Relaxed structures: Ca2Au2Pb

Films of Ca2Au2Pb with (100) faces were cut to different thicknesses. Each has the bulk's composition, and bare surfaces. The in-plane lattice was held at the bulk's, and all atoms relaxed.

Ca2Au2Pb (P4/mbm), relaxed in LDA (VASP):
{"group": "P4/mbm", "cell": {"a": 7.835, "c": 3.8}, "sites": [["Au", "4g", 0.1246, 0.6246, 0], ["Ca", "4h", 0.1731, 0.3269, 0.5], ["Pb", "2a", 0, 0, 0]]}

The (100) surface of Ca2Au2Pb (P4/mbm), 3.9 Å film, relaxed in LDA (VASP):
5
Lattice="7.8346 0 0 0 3.8005 0 0 0 15.7009" pbc="T T F"
Ca 2.561 1.9 6.731
Au 5.007 0 6.845
Pb 0 0 7.85
Au 2.828 0 8.856
Ca 5.273 1.9 8.97

The (100) surface of Ca2Au2Pb (P4/mbm), 7.8 Å film, relaxed in LDA (VASP):
10
Lattice="7.8346 0 0 0 3.8005 0 0 0 19.6147" pbc="T T F"
Ca 2.539 1.9 6.707
Au 4.926 0 6.916
Pb 7.802 0 7.761
Au 2.948 0 8.932
Ca 5.288 1.9 9.15
Ca 1.371 1.9 10.464
Au 6.865 0 10.683
Pb 3.885 0 11.854
Au 1.009 0 12.699
Ca 6.456 1.9 12.908

The (100) surface of Ca2Au2Pb (P4/mbm), 11.7 Å film, relaxed in LDA (VASP):
15
Lattice="7.8346 0 0 0 3.8005 0 0 0 23.5285" pbc="T T F"
Ca 2.464 1.9 6.72
Au 4.901 0 6.945
Pb 7.738 0 7.827
Au 2.862 0 8.857
Ca 5.231 1.9 9.197
Ca 1.386 1.9 10.501
Au 6.928 0 10.696
Pb 3.917 0 11.764
Au 0.907 0 12.833
Ca 6.448 1.9 13.027
Ca 2.603 1.9 14.331
Au 4.973 0 14.672
Pb 0.096 0 15.702
Au 2.934 0 16.583
Ca 5.37 1.9 16.808
